Crystal record: Ir4Cu5Al3 (P3m1)

This crystal was modelled from Ag4Cu5Al3 (P3m1; itself made from Cu3Al by substitution) by replacing Ag by Ir.

We optimised the atoms and lattice with plane-wave r2SCAN in our DFT code, keeping the symmetry. We then ran the hybrid HISS+SOC (our DFT code) on the result. For comparison we relaxed it with the hybrid HSE06 (our DFT code) and PBEsol (our DFT code).

Computing times, on virtual CPUs of a shared AMD EPYC server
Method | k-points | One run
r2SCAN (our DFT code) | 9×9×3 | 84 s on 1 CPU
r2SCAN (VASP) | 9×9×3 | not given
PBEsol (our DFT code) | 9×9×3 | 40 s on 1 CPU
r2SCAN+rVV10 (our DFT code) | 9×9×3 | 50 s on 1 CPU
HISS+SOC (our DFT code) | 9×9×3 | 5.7 min on 16 CPUs
HSE06 (our DFT code) | 9×9×3 | 92 s on 8 CPUs
One run is the wall time to compute the 12-atom cell from scratch, at fixed geometry with those k-points, plus any analysis of its bands, orbitals and charges, which differs between methods.

A machine-learned potential finds that this structure, once disturbed, distorts and gains at least 39 meV per atom. HSE06 tends to make a metal's bands too wide and its moments too large, so a GGA is often nearer to measurement. HISS+SOC tends to make a metal's bands too wide and its moments too large, so a GGA is often nearer to measurement. HISS is a doubly range-separated hybrid on PBE, with exact exchange only at middle range. The density of states is a broadened average over interpolated bands, and can be 20% or more from the value at the Fermi level itself.

Formation energy (eV/atom): r2SCAN gives −0.264, HSE06 gives −0.304, PBEsol gives −0.218
Volume per atom (Å³): r2SCAN gives 13.17, HSE06 gives 13.25, PBEsol gives 13.06
Density of states within 0.4 eV of E_F (states/eV per atom): r2SCAN gives 0.50, HSE06 gives 0.33, PBEsol gives 0.55, HISS+SOC gives 0.30

It has no band gap in r2SCAN, and the states at the Fermi level are mainly Ir d. It has none in HISS+SOC or HSE06 either.

data_Ir4Cu5Al3
_symmetry_space_group_name_H-M 'P3m1'
_symmetry_Int_Tables_number 156
_cell_length_a 4.214
_cell_length_b 4.214
_cell_length_c 10.274
_cell_angle_alpha 90
_cell_angle_beta 90
_cell_angle_gamma 120
loop_
_atom_site_label
_atom_site_fract_x
_atom_site_fract_y
_atom_site_fract_z
Al1 0 0 0.9964
Al2 0.6667 0.3333 0.3294
Al3 0.3333 0.6667 0.6732
Cu1 0.3333 0.6667 0.1693
Cu2 0 0 0.2331
Cu3 0.6667 0.3333 0.5949
Cu4 0.6667 0.3333 0.8362
Cu5 0.3333 0.6667 0.9198
Ir1 0.6667 0.3333 0.0837
Ir2 0 0 0.4883
Ir3 0.3333 0.6667 0.4258
Ir4 0 0 0.7499